Relaxed structures: Hf2ZrTiO8

In Hf2ZrTiO8, every Ti atom was replaced by Si, Ge, Nb or Sn. Each began in the structure of Hf2ZrTiO8, and the atoms and the lattice relaxed within its symmetry.

Hf2ZrSnO8 (Pmm2), unstable to distortion according to a learned potential, relaxed in PBE (VASP):
{"group": "Pmm2", "cell": {"a": 3.598, "b": 3.604, "c": 10.663}, "sites": [["Hf", "1a", 0, 0, 0.4993], ["Hf", "1d", 0.5, 0.5, 0.253], ["O", "1b", 0, 0.5, 0.0967], ["O", "1b", 0, 0.5, 0.3455], ["O", "1b", 0, 0.5, 0.5919], ["O", "1b", 0, 0.5, 0.8407], ["O", "1c", 0.5, 0, 0.1608], ["O", "1c", 0.5, 0, 0.406], ["O", "1c", 0.5, 0, 0.6524], ["O", "1c", 0.5, 0, 0.9055], ["Sn", "1a", 0, 0, 0.0013], ["Zr", "1d", 0.5, 0.5, 0.7469]]}
